Relaxed structures: Al2BP2As

Films of Al2BP2As with (11-20) faces were cut to different thicknesses. Each has the bulk's composition, and bare surfaces. Indices refer to the conventional cell of the ordered crystal (P3m1). The in-plane lattice was held at the bulk's, and all atoms relaxed.

The (11-20) surface of Al2BP2As (P3m1), 3.7 Å film, relaxed in r2SCAN:
12
Lattice="9.2286 0 0 0 6.4306 0 0 0 14.8478" pbc="T T F"
P 4.166 1.029 6.25
P 0.994 5.063 6.227
As 6.778 3.02 6.716
B 5.871 1.222 7.1
Al 3.074 5.614 7.14
Al 9.11 3.343 7.313
Al 9.11 0.128 7.535
Al 3.074 2.399 7.707
B 5.871 4.437 7.748
As 6.778 6.235 8.132
P 0.994 1.848 8.62
P 4.166 4.244 8.598

The (11-20) surface of Al2BP2As (P3m1), 3.7 Å film, relaxed in PBEsol:
12
Lattice="9.2307 0 0 0 6.4012 0 0 0 14.8478" pbc="T T F"
P 4.174 1.036 6.225
P 1.017 5.001 6.219
As 6.773 3.005 6.712
B 5.864 1.219 7.1
Al 3.064 5.629 7.184
Al 9.108 3.313 7.345
Al 9.108 0.112 7.503
Al 3.064 2.429 7.664
B 5.864 4.42 7.748
As 6.773 6.206 8.136
P 1.017 1.8 8.629
P 4.174 4.237 8.623

The (11-20) surface of Al2BP2As (P3m1), 5.5 Å film, relaxed in r2SCAN:
18
Lattice="9.2286 0 0 0 6.4306 0 0 0 16.6957" pbc="T T F"
P 4.162 1.085 6.246
P 0.785 5.38 6.208
As 6.66 3.134 6.544
Al 3.047 5.519 6.749
Al 9.093 3.357 6.807
B 5.903 1.23 7.004
P 0.993 1.982 8.348
Al 3.388 1.961 8.348
P 4.11 4.184 8.348
B 6.087 4.231 8.348
Al 0.091 6.231 8.348
As 6.779 6.307 8.348
B 5.903 1.23 9.692
Al 9.093 3.357 9.889
Al 3.047 5.519 9.947
As 6.66 3.134 10.151
P 4.162 1.085 10.45
P 0.785 5.38 10.488

The (11-20) surface of Al2BP2As (P3m1), 5.5 Å film, relaxed in PBEsol:
18
Lattice="9.2307 0 0 0 6.4012 0 0 0 16.6957" pbc="T T F"
P 4.181 1.091 6.228
P 0.772 5.37 6.191
As 6.643 3.117 6.559
Al 9.09 3.346 6.832
Al 3.033 5.51 6.769
B 5.898 1.22 7.038
Al 3.427 1.929 8.348
P 1.022 1.959 8.348
P 4.12 4.163 8.348
B 6.09 4.211 8.348
Al 0.098 6.184 8.348
As 6.779 6.259 8.348
B 5.898 1.22 9.658
Al 9.09 3.346 9.864
Al 3.033 5.51 9.927
As 6.643 3.117 10.137
P 4.181 1.091 10.468
P 0.772 5.37 10.505

The (11-20) surface of Al2BP2As (P3m1), 7.4 Å film, relaxed in r2SCAN:
24
Lattice="9.2286 0 0 0 6.4306 0 0 0 18.5435" pbc="T T F"
P 0.81 5.36 6.145
P 4.168 1.081 6.221
As 6.631 3.155 6.636
Al 3.048 5.544 6.803
Al 9.041 3.416 6.894
B 5.885 1.23 7.052
Al 3.279 2.049 8.182
Al 0.049 6.304 8.167
P 0.913 2.037 8.376
P 4.098 4.223 8.395
B 6.07 4.262 8.395
As 6.766 6.352 8.373
P 4.098 1.008 10.148
B 6.07 1.047 10.149
As 6.766 3.137 10.17
P 0.913 5.253 10.167
Al 0.049 3.089 10.376
Al 3.279 5.265 10.361
B 5.885 4.445 11.492
Al 9.041 0.2 11.649
Al 3.048 2.328 11.74
As 6.631 6.371 11.907
P 4.168 4.296 12.323
P 0.81 2.145 12.398

The (11-20) surface of Al2BP2As (P3m1), 7.4 Å film, relaxed in PBEsol:
24
Lattice="9.2307 0 0 0 6.4012 0 0 0 18.5435" pbc="T T F"
P 0.802 5.345 6.129
P 4.184 1.082 6.202
As 6.617 3.138 6.66
Al 3.034 5.535 6.837
Al 9.037 3.412 6.934
B 5.878 1.218 7.075
Al 3.294 2.032 8.173
Al 0.047 6.267 8.164
P 0.929 2.02 8.392
P 4.111 4.202 8.407
B 6.074 4.245 8.411
As 6.761 6.314 8.386
P 4.111 1.001 10.137
B 6.074 1.044 10.132
As 6.761 3.114 10.158
P 0.929 5.22 10.152
Al 0.047 3.066 10.38
Al 3.294 5.232 10.371
B 5.878 4.419 11.468
Al 9.037 0.211 11.609
Al 3.034 2.334 11.707
As 6.617 6.338 11.883
P 4.184 4.282 12.341
P 0.802 2.144 12.415

The (11-20) surface of Al2BP2As (P3m1), 9.2 Å film, relaxed in r2SCAN:
30
Lattice="9.2286 0 0 0 6.4306 0 0 0 20.3914" pbc="T T F"
P 0.783 5.397 6.144
P 4.178 1.104 6.218
As 6.628 3.165 6.664
Al 3.034 5.568 6.757
Al 9.04 3.435 6.858
B 5.868 1.244 7.09
Al 3.315 2.052 8.216
Al 0.009 6.322 8.183
P 0.944 2.03 8.283
P 4.089 4.237 8.328
B 6.063 4.258 8.442
As 6.75 6.361 8.427
P 4.097 1.028 10.196
B 6.078 1.04 10.196
Al 0.028 3.099 10.196
As 6.733 3.192 10.196
P 0.786 5.313 10.196
Al 3.153 5.3 10.196
B 6.063 4.258 11.95
As 6.75 6.361 11.964
P 0.944 2.03 12.108
P 4.089 4.237 12.063
Al 3.315 2.052 12.175
Al 0.009 6.322 12.208
B 5.868 1.244 13.301
Al 9.04 3.435 13.534
Al 3.034 5.568 13.634
As 6.628 3.165 13.727
P 4.178 1.104 14.174
P 0.783 5.397 14.247

The (11-20) surface of Al2BP2As (P3m1), 9.2 Å film, relaxed in PBEsol:
30
Lattice="9.2307 0 0 0 6.4012 0 0 0 20.3914" pbc="T T F"
P 0.774 5.381 6.131
P 4.195 1.113 6.2
As 6.614 3.146 6.701
Al 3.019 5.567 6.789
Al 9.039 3.431 6.906
B 5.855 1.234 7.122
Al 3.342 2.033 8.217
Al 0.001 6.284 8.179
P 0.971 2.005 8.29
P 4.1 4.222 8.335
As 6.743 6.325 8.443
B 6.064 4.244 8.463
P 4.119 1.018 10.196
B 6.091 1.034 10.196
Al 0.026 3.066 10.196
As 6.725 3.172 10.196
P 0.772 5.285 10.196
Al 3.137 5.276 10.196
B 6.064 4.244 11.929
As 6.743 6.325 11.948
P 0.971 2.005 12.102
P 4.1 4.222 12.056
Al 3.342 2.033 12.174
Al 0.001 6.284 12.213
B 5.855 1.234 13.269
Al 9.039 3.431 13.485
Al 3.019 5.567 13.603
As 6.614 3.146 13.691
P 4.195 1.113 14.192
P 0.774 5.381 14.261
